Relaxed structures: Mn3FeGe4

Hydrostatic pressure was applied to Mn3FeGe4. The atoms and the lattice relaxed at each pressure.

Mn3FeGe4 (R3), at 2 GPa, spin-polarized, relaxed in PBE (GPAW):
{"group": "R3", "cell": {"a": 6.683, "c": 8.15}, "sites": [["Fe", "3a", 0, 0, 0.1351], ["Ge", "3a", 0, 0, 0.8448], ["Ge", "9b", 0.1059, 0.7099, 0.0521], ["Mn", "9b", 0.0167, 0.257, 0.6212]]}

Mn3FeGe4 (R3), at 4 GPa, spin-polarized, relaxed in PBE (GPAW):
{"group": "R3", "cell": {"a": 6.655, "c": 8.118}, "sites": [["Fe", "3a", 0, 0, 0.1357], ["Ge", "3a", 0, 0, 0.8449], ["Ge", "9b", 0.1058, 0.7097, 0.0521], ["Mn", "9b", 0.0172, 0.2572, 0.621]]}

Mn3FeGe4 (R3), at 6 GPa, spin-polarized, relaxed in PBE (GPAW):
{"group": "R3", "cell": {"a": 6.63, "c": 8.09}, "sites": [["Fe", "3a", 0, 0, 0.1363], ["Ge", "3a", 0, 0, 0.8451], ["Ge", "9b", 0.1057, 0.7096, 0.052], ["Mn", "9b", 0.0176, 0.2574, 0.6209]]}
